Relaxed structures: ThRu2Ge2

Films of ThRu2Ge2 with (100) faces were cut to different thicknesses. Each has the bulk's composition, and bare surfaces. Indices refer to the conventional cell of the ordered crystal (I4/mmm). The in-plane lattice was held at the bulk's, and all atoms relaxed.

The (100) surface of ThRu2Ge2 (I4/mmm), 4.2 Å film, relaxed in r2SCAN:
10
Lattice="9.9195 0 0 0 4.2871 0 0 0 15.1238" pbc="T T F"
Ge 1.367 2.144 5.975
Ge 8.553 2.144 5.975
Ru 2.326 0 6.813
Ru 7.594 0 6.813
Th 4.96 2.144 7.254
Th 0 0 7.87
Ru 2.634 2.144 8.311
Ru 7.286 2.144 8.311
Ge 3.593 0 9.149
Ge 6.327 0 9.149

The (100) surface of ThRu2Ge2 (I4/mmm), 4.2 Å film, relaxed in PBEsol:
10
Lattice="9.8858 0 0 0 4.2489 0 0 0 15.1238" pbc="T T F"
Ge 1.359 2.124 5.973
Ge 8.526 2.124 5.973
Ru 2.333 0 6.816
Ru 7.553 0 6.816
Th 4.943 2.124 7.254
Th 0 0 7.87
Ru 2.61 2.124 8.308
Ru 7.276 2.124 8.308
Ge 3.584 0 9.151
Ge 6.302 0 9.151

The (100) surface of ThRu2Ge2 (I4/mmm), 6.4 Å film, relaxed in r2SCAN:
15
Lattice="9.9195 0 0 0 4.2871 0 0 0 17.2475" pbc="T T F"
Ge 1.378 2.144 6.407
Ge 8.541 2.144 6.407
Ru 2.542 0 6.566
Ru 7.377 0 6.566
Th 4.96 2.144 6.614
Th 0 0 8.624
Ge 3.695 0 8.624
Ge 6.225 0 8.624
Ru 2.529 2.144 8.624
Ru 7.391 2.144 8.624
Th 4.96 2.144 10.633
Ru 2.542 0 10.682
Ru 7.377 0 10.682
Ge 1.378 2.144 10.841
Ge 8.541 2.144 10.841

The (100) surface of ThRu2Ge2 (I4/mmm), 6.4 Å film, relaxed in PBEsol:
15
Lattice="9.8858 0 0 0 4.2489 0 0 0 17.2475" pbc="T T F"
Ge 1.357 2.124 6.416
Ge 8.529 2.124 6.416
Ru 2.539 0 6.573
Ru 7.347 0 6.573
Th 4.943 2.124 6.638
Th 0 0 8.624
Ge 3.692 0 8.624
Ge 6.194 0 8.624
Ru 2.514 2.124 8.624
Ru 7.372 2.124 8.624
Th 4.943 2.124 10.609
Ru 2.539 0 10.674
Ru 7.347 0 10.674
Ge 1.357 2.124 10.831
Ge 8.529 2.124 10.831

The (100) surface of ThRu2Ge2 (I4/mmm), 8.5 Å film, relaxed in r2SCAN:
20
Lattice="9.9195 0 0 0 4.2871 0 0 0 19.3713" pbc="T T F"
Ge 1.607 2.144 6.318
Ge 8.312 2.144 6.318
Th 4.96 2.144 6.507
Ru 2.755 0 6.627
Ru 7.165 0 6.627
Th 0 0 8.241
Ru 2.596 2.144 8.604
Ru 7.323 2.144 8.604
Ge 3.725 0 8.819
Ge 6.194 0 8.819
Ge 1.235 2.144 10.553
Ge 8.685 2.144 10.553
Ru 2.364 0 10.767
Ru 7.556 0 10.767
Th 4.96 2.144 11.13
Ru 2.205 2.144 12.744
Ru 7.714 2.144 12.744
Th 0 0 12.864
Ge 3.352 0 13.053
Ge 6.567 0 13.053

The (100) surface of ThRu2Ge2 (I4/mmm), 8.5 Å film, relaxed in PBEsol:
20
Lattice="9.8858 0 0 0 4.2489 0 0 0 19.3713" pbc="T T F"
Ge 1.533 2.124 6.35
Ge 8.353 2.124 6.35
Ru 2.738 0 6.637
Ru 7.148 0 6.637
Th 4.943 2.124 6.566
Th 0 0 8.313
Ru 2.578 2.124 8.606
Ru 7.308 2.124 8.606
Ge 3.719 0 8.818
Ge 6.167 0 8.818
Ge 1.224 2.124 10.554
Ge 8.662 2.124 10.554
Ru 2.365 0 10.765
Ru 7.521 0 10.765
Th 4.943 2.124 11.058
Ru 2.205 2.124 12.734
Ru 7.681 2.124 12.734
Th 0 0 12.806
Ge 3.41 0 13.021
Ge 6.475 0 13.021
